Monoclinic Mg2AsP3 from first principles

Mg2AsP3 was derived from MgAs2 (I4122) by replacing 75% of the As by Sb in an ordered pattern, then replacing Sb by P.

We optimised the atoms and lattice with plane-wave HSE06 in our DFT code, keeping the symmetry. For comparison we relaxed it with r2SCAN (our DFT code), the hybrid HSEsol+SOC (our DFT code) and OFR2 (VASP).

Computing times, on virtual CPUs of a shared AMD EPYC server
Method | k-points | One run
HSE06 (our DFT code) | 6×6×6 | 2.1 min on 2 CPUs
r2SCAN (our DFT code) | 6×6×6 | 46 s on 1 CPU
OFR2 (VASP) | 6×6×6 | not given
HSEsol+SOC (our DFT code) | 4×4×4 | 3.9 min on 8 CPUs
One run is the wall time to compute the 6-atom cell from scratch, at fixed geometry with those k-points, plus any analysis of its bands, orbitals and charges, which differs between methods. Semilocal runs correct the energies, forces and stresses of HSEsol+SOC (our DFT code) for a coarse k-mesh, and a single run's time leaves them out.

The formation energy's elemental references include orthorhombic P. HSEsol is HSE06's screened hybrid on PBEsol in place of PBE. OFR2 is an orbital-free form of r2SCAN, made for metals, which takes the density's Laplacian in place of the kinetic energy density. OFR2 typically makes a semiconductor's gap 1.0 eV too narrow.

Property | HSE06 | r2SCAN | HSEsol+SOC | OFR2
Band gap (eV) | 1.82 | 1.44 | 1.76 | 1.28
Formation energy (eV/atom) | −0.439 | −0.454 | n/a | −0.395
Volume per atom (Å³) | 22.11 | 22.19 | 21.64 | 21.67
Harmonic-mean electron mass (m_e) | n/a | 0.204 | 0.194 | 0.198
Harmonic-mean hole mass (m_e) | n/a | 0.35 | 0.34 | 0.35

In HSE06 the gap is direct. The machine-learned potential PET-OMat-S+D3(BJ) has no result, as it relaxes the crystal to another structure.

At 0 K, PBEsol in our DFT code finds no imaginary vibration at the zone centre.

data_Mg2AsP3
_symmetry_space_group_name_H-M 'C2'
_symmetry_Int_Tables_number 5
_cell_length_a 9.017
_cell_length_b 7.596
_cell_length_c 4.434
_cell_angle_alpha 90
_cell_angle_beta 119.12
_cell_angle_gamma 90
loop_
_atom_site_label
_atom_site_fract_x
_atom_site_fract_y
_atom_site_fract_z
Mg1 0.242 0.2518 0.3632
P1 0.3238 0.5042 0.083
As1 0 0.8075 0
P2 0 0.1804 0.5

Mg has 1 As at 2.68 and 3 P at 2.58 to 2.59 Å.